Relaxed structures: Ag4Cu3

Films of Ag4Cu3 with (100) faces were cut to different thicknesses. Each has the bulk's composition, and bare surfaces. The in-plane lattice was held at the bulk's, and all atoms relaxed.

The (100) surface of Ag4Cu3 (I4mm), 4.2 Å film, relaxed in r2SCAN:
21
Lattice="2.85 0 0 0 25.4989 0 0 0 15.8236" pbc="T T F"
Ag 1.425 23.577 6.124
Ag 1.425 4.982 6.543
Ag 1.425 16.326 6.503
Ag 1.425 20.54 6.482
Cu 1.425 0.925 6.68
Cu 1.425 9.097 6.748
Cu 1.425 13.014 6.712
Ag 0 2.844 7.912
Ag 0 7.136 7.912
Ag 0 11.057 7.912
Cu 0 14.588 7.912
Ag 0 18.446 7.912
Cu 0 22.251 7.912
Cu 0 24.887 7.912
Cu 1.425 0.925 9.144
Cu 1.425 9.097 9.076
Cu 1.425 13.014 9.112
Ag 1.425 4.982 9.281
Ag 1.425 16.326 9.32
Ag 1.425 20.54 9.342
Ag 1.425 23.577 9.699

The (100) surface of Ag4Cu3 (I4mm), 4.2 Å film, relaxed in PBEsol:
21
Lattice="2.8236 0 0 0 25.2824 0 0 0 15.8236" pbc="T T F"
Ag 1.412 23.372 6.13
Ag 1.412 16.214 6.52
Ag 1.412 20.363 6.494
Ag 1.412 4.936 6.559
Cu 1.412 0.923 6.681
Cu 1.412 9.006 6.75
Cu 1.412 12.898 6.717
Ag 0 2.825 7.912
Ag 0 7.059 7.912
Ag 0 10.955 7.912
Cu 0 14.482 7.912
Ag 0 18.301 7.912
Cu 0 22.06 7.912
Cu 0 24.665 7.912
Cu 1.412 0.923 9.143
Cu 1.412 9.006 9.074
Cu 1.412 12.898 9.107
Ag 1.412 4.936 9.265
Ag 1.412 16.214 9.304
Ag 1.412 20.363 9.329
Ag 1.412 23.372 9.693

The (100) surface of Ag4Cu3 (I4mm), 5.6 Å film, relaxed in r2SCAN (doubtful: the cells may differ in a second way, such as a distortion that only some of them made, so their differences needn't come from the stated change):
28
Lattice="2.85 0 0 0 25.4989 0 0 0 17.2353" pbc="T T F"
Cu 1.425 0.634 5.902
Ag 1.425 23.54 5.958
Ag 0 2.83 6.182
Ag 1.425 20.777 6.19
Ag 0 18.436 6.87
Cu 1.425 9.035 7.039
Cu 1.425 13.391 7.404
Ag 1.425 16.039 7.482
Ag 0 11.16 7.615
Cu 0 25.068 7.611
Ag 1.425 4.777 7.665
Cu 0 22.321 7.861
Cu 1.425 1.689 8.14
Ag 0 7.223 8.281
Ag 1.425 19.972 8.954
Cu 0 14.439 9.095
Cu 1.425 9.571 9.374
Cu 1.425 12.319 9.624
Ag 0 17.526 9.57
Ag 1.425 23.91 9.621
Cu 0 0.642 9.832
Ag 0 3.29 9.753
Cu 0 21.784 10.196
Ag 1.425 5.687 10.365
Ag 0 8.027 11.045
Ag 1.425 15.58 11.053
Ag 0 10.791 11.278
Cu 0 13.384 11.333

The (100) surface of Ag4Cu3 (I4mm), 5.6 Å film, relaxed in PBEsol (doubtful: the cells may differ in a second way, such as a distortion that only some of them made, so their differences needn't come from the stated change):
28
Lattice="2.8236 0 0 0 25.2824 0 0 0 17.2353" pbc="T T F"
Cu 1.412 0.632 5.918
Ag 1.412 23.339 5.987
Ag 0 2.814 6.202
Ag 1.412 20.602 6.208
Ag 0 18.288 6.89
Cu 1.412 8.943 7.03
Cu 1.412 13.283 7.394
Ag 1.412 15.91 7.472
Ag 0 11.059 7.618
Cu 0 24.854 7.633
Ag 1.412 4.723 7.693
Cu 0 22.118 7.878
Cu 1.412 1.698 8.147
Ag 0 7.157 8.297
Ag 1.412 19.798 8.938
Cu 0 14.339 9.088
Cu 1.412 9.477 9.357
Ag 0 17.365 9.542
Cu 1.412 12.212 9.602
Ag 1.412 23.7 9.618
Cu 0 0.641 9.841
Ag 0 3.269 9.763
Cu 0 21.584 10.206
Ag 1.412 5.647 10.346
Ag 0 7.961 11.028
Ag 1.412 15.455 11.033
Ag 0 10.697 11.249
Cu 0 13.273 11.317

The (100) surface of Ag4Cu3 (I4mm), 7.1 Å film, relaxed in r2SCAN:
35
Lattice="2.85 0 0 0 25.4989 0 0 0 18.6471" pbc="T T F"
Ag 1.425 20.518 5.641
Ag 1.425 16.193 6.396
Ag 1.425 23.389 6.377
Ag 1.425 5.083 6.603
Cu 1.425 0.812 6.831
Cu 1.425 9.278 6.942
Cu 1.425 13.362 6.874
Ag 0 18.554 7.186
Cu 0 21.435 7.606
Ag 0 2.868 7.802
Ag 0 11.298 7.845
Ag 0 7.263 7.875
Cu 0 14.871 8.122
Cu 0 24.837 8.086
Cu 1.425 1.042 9.324
Ag 1.425 5.037 9.324
Cu 1.425 9.273 9.324
Cu 1.425 13.147 9.324
Ag 1.425 16.961 9.324
Ag 1.425 19.92 9.324
Ag 1.425 22.897 9.324
Cu 0 14.871 10.525
Cu 0 24.837 10.561
Ag 0 2.868 10.845
Ag 0 7.263 10.772
Ag 0 11.298 10.802
Cu 0 21.435 11.041
Ag 0 18.554 11.461
Cu 1.425 9.278 11.705
Cu 1.425 0.812 11.816
Cu 1.425 13.362 11.774
Ag 1.425 5.083 12.045
Ag 1.425 16.193 12.251
Ag 1.425 23.389 12.27
Ag 1.425 20.518 13.006

The (100) surface of Ag4Cu3 (I4mm), 7.1 Å film, relaxed in PBEsol:
35
Lattice="2.8236 0 0 0 25.2824 0 0 0 18.6471" pbc="T T F"
Ag 1.412 20.32 5.694
Ag 1.412 16.062 6.419
Ag 1.412 23.171 6.411
Ag 1.412 5.055 6.631
Cu 1.412 0.835 6.845
Cu 1.412 9.19 6.946
Cu 1.412 13.239 6.879
Ag 0 18.382 7.227
Cu 0 21.245 7.638
Ag 0 2.874 7.829
Ag 0 7.2 7.898
Ag 0 11.191 7.864
Cu 0 14.751 8.131
Cu 0 24.629 8.09
Cu 1.412 1.061 9.324
Ag 1.412 5.011 9.324
Cu 1.412 9.194 9.324
Cu 1.412 13.018 9.324
Ag 1.412 16.815 9.324
Ag 1.412 19.734 9.324
Ag 1.412 22.711 9.324
Cu 0 14.751 10.517
Cu 0 24.629 10.557
Ag 0 7.2 10.749
Ag 0 2.874 10.818
Ag 0 11.191 10.783
Cu 0 21.245 11.009
Ag 0 18.382 11.42
Cu 1.412 9.19 11.702
Cu 1.412 0.835 11.802
Cu 1.412 13.239 11.769
Ag 1.412 5.055 12.016
Ag 1.412 16.062 12.228
Ag 1.412 23.171 12.236
Ag 1.412 20.32 12.953
